Relaxed structures: CaScS2

In CaScS2, every Ca atom was replaced by Mg or Sr. Each began in the structure of CaScS2, and the atoms and the lattice relaxed within its symmetry.

CaScS2 (R-3m), relaxed in PBEsol (our DFT code):
{"group": "R-3m", "cell": {"a": 3.758, "c": 18.879}, "sites": [["Ca", "3a", 0, 0, 0], ["S", "6c", 0, 0, 0.2437], ["Sc", "3b", 0, 0, 0.5]]}

CaScS2 (R-3m), relaxed in LDA (VASP):
{"group": "R-3m", "cell": {"a": 3.722, "c": 18.689}, "sites": [["Ca", "3a", 0, 0, 0], ["S", "6c", 0, 0, 0.244], ["Sc", "3b", 0, 0, 0.5]]}

CaScS2 (R-3m), relaxed in SCAN (VASP):
{"group": "R-3m", "cell": {"a": 3.81, "c": 19.092}, "sites": [["Ca", "3a", 0, 0, 0], ["S", "6c", 0, 0, 0.2437], ["Sc", "3b", 0, 0, 0.5]]}

CaScS2 (R-3m), relaxed in mBEEF (VASP):
{"group": "R-3m", "cell": {"a": 3.835, "c": 19.253}, "sites": [["Ca", "3a", 0, 0, 0], ["S", "6c", 0, 0, 0.2435], ["Sc", "3b", 0, 0, 0.5]]}

CaScS2 (R-3m), relaxed in HSE06 (our DFT code):
{"group": "R-3m", "cell": {"a": 3.795, "c": 19.049}, "sites": [["Ca", "3a", 0, 0, 0], ["S", "6c", 0, 0, 0.2434], ["Sc", "3b", 0, 0, 0.5]]}

CaScS2 (R-3m), relaxed in HSE12s (our DFT code):
{"group": "R-3m", "cell": {"a": 3.792, "c": 19.031}, "sites": [["Ca", "3a", 0, 0, 0], ["S", "6c", 0, 0, 0.2433], ["Sc", "3b", 0, 0, 0.5]]}

MgScS2 (R-3m), relaxed in PBEsol (our DFT code):
{"group": "R-3m", "cell": {"a": 3.6, "c": 18.428}, "sites": [["Mg", "3a", 0, 0, 0], ["S", "6c", 0, 0, 0.2517], ["Sc", "3b", 0, 0, 0.5]]}

MgScS2 (R-3m), relaxed in LDA (VASP):
{"group": "R-3m", "cell": {"a": 3.568, "c": 18.272}, "sites": [["Mg", "3a", 0, 0, 0], ["S", "6c", 0, 0, 0.2519], ["Sc", "3b", 0, 0, 0.5]]}

MgScS2 (R-3m), relaxed in SCAN (VASP):
{"group": "R-3m", "cell": {"a": 3.633, "c": 18.481}, "sites": [["Mg", "3a", 0, 0, 0], ["S", "6c", 0, 0, 0.2527], ["Sc", "3b", 0, 0, 0.5]]}

MgScS2 (R-3m), relaxed in mBEEF (VASP):
{"group": "R-3m", "cell": {"a": 3.641, "c": 18.495}, "sites": [["Mg", "3a", 0, 0, 0], ["S", "6c", 0, 0, 0.2532], ["Sc", "3b", 0, 0, 0.5]]}

MgScS2 (R-3m), relaxed in HSE06 (our DFT code):
{"group": "R-3m", "cell": {"a": 3.62, "c": 18.512}, "sites": [["Mg", "3a", 0, 0, 0], ["S", "6c", 0, 0, 0.2521], ["Sc", "3b", 0, 0, 0.5]]}

MgScS2 (R-3m), relaxed in HSE12s (our DFT code):
{"group": "R-3m", "cell": {"a": 3.617, "c": 18.477}, "sites": [["Mg", "3a", 0, 0, 0], ["S", "6c", 0, 0, 0.2521], ["Sc", "3b", 0, 0, 0.5]]}

SrScS2 (R-3m), relaxed in PBEsol (our DFT code):
{"group": "R-3m", "cell": {"a": 3.848, "c": 19.613}, "sites": [["S", "6c", 0, 0, 0.2386], ["Sc", "3b", 0, 0, 0.5], ["Sr", "3a", 0, 0, 0]]}

SrScS2 (R-3m), relaxed in LDA (VASP):
{"group": "R-3m", "cell": {"a": 3.814, "c": 19.474}, "sites": [["S", "6c", 0, 0, 0.2385], ["Sc", "3b", 0, 0, 0.5], ["Sr", "3a", 0, 0, 0]]}

SrScS2 (R-3m), relaxed in SCAN (VASP):
{"group": "R-3m", "cell": {"a": 3.903, "c": 19.803}, "sites": [["S", "6c", 0, 0, 0.2388], ["Sc", "3b", 0, 0, 0.5], ["Sr", "3a", 0, 0, 0]]}

SrScS2 (R-3m), relaxed in mBEEF (VASP):
{"group": "R-3m", "cell": {"a": 3.927, "c": 19.873}, "sites": [["S", "6c", 0, 0, 0.2389], ["Sc", "3b", 0, 0, 0.5], ["Sr", "3a", 0, 0, 0]]}

SrScS2 (R-3m), relaxed in HSE06 (our DFT code):
{"group": "R-3m", "cell": {"a": 3.885, "c": 19.772}, "sites": [["S", "6c", 0, 0, 0.2384], ["Sc", "3b", 0, 0, 0.5], ["Sr", "3a", 0, 0, 0]]}

SrScS2 (R-3m), relaxed in HSE12s (our DFT code):
{"group": "R-3m", "cell": {"a": 3.879, "c": 19.761}, "sites": [["S", "6c", 0, 0, 0.2383], ["Sc", "3b", 0, 0, 0.5], ["Sr", "3a", 0, 0, 0]]}

SrScS2 (R-3m), held on the lattice of CaScS2, relaxed in r2SCAN (our DFT code):
{"group": "R-3m", "cell": {"a": 3.806, "c": 19.081}, "sites": [["S", "6c", 0, 0, 0.2391], ["Sc", "3b", 0, 0, 0.5], ["Sr", "3a", 0, 0, 0]]}

SrScS2 (R-3m), held on the lattice of CaScS2, relaxed in PBEsol (our DFT code):
{"group": "R-3m", "cell": {"a": 3.758, "c": 18.878}, "sites": [["S", "6c", 0, 0, 0.239], ["Sc", "3b", 0, 0, 0.5], ["Sr", "3a", 0, 0, 0]]}

SrScS2 (R-3m), held on the lattice of CaScS2, relaxed in LDA (VASP):
{"group": "R-3m", "cell": {"a": 3.722, "c": 18.689}, "sites": [["S", "6c", 0, 0, 0.2389], ["Sc", "3b", 0, 0, 0.5], ["Sr", "3a", 0, 0, 0]]}

SrScS2 (R-3m), held on the lattice of CaScS2, relaxed in SCAN (VASP):
{"group": "R-3m", "cell": {"a": 3.81, "c": 19.092}, "sites": [["S", "6c", 0, 0, 0.2391], ["Sc", "3b", 0, 0, 0.5], ["Sr", "3a", 0, 0, 0]]}

SrScS2 (R-3m), held on the lattice of CaScS2, relaxed in mBEEF (VASP):
{"group": "R-3m", "cell": {"a": 3.835, "c": 19.252}, "sites": [["S", "6c", 0, 0, 0.2391], ["Sc", "3b", 0, 0, 0.5], ["Sr", "3a", 0, 0, 0]]}

SrScS2 (R-3m), held on the lattice of CaScS2, relaxed in HSE06 (our DFT code):
{"group": "R-3m", "cell": {"a": 3.795, "c": 19.046}, "sites": [["S", "6c", 0, 0, 0.2389], ["Sc", "3b", 0, 0, 0.5], ["Sr", "3a", 0, 0, 0]]}

SrScS2 (R-3m), held on the lattice of CaScS2, relaxed in HSE12s (our DFT code):
{"group": "R-3m", "cell": {"a": 3.792, "c": 19.028}, "sites": [["S", "6c", 0, 0, 0.2388], ["Sc", "3b", 0, 0, 0.5], ["Sr", "3a", 0, 0, 0]]}
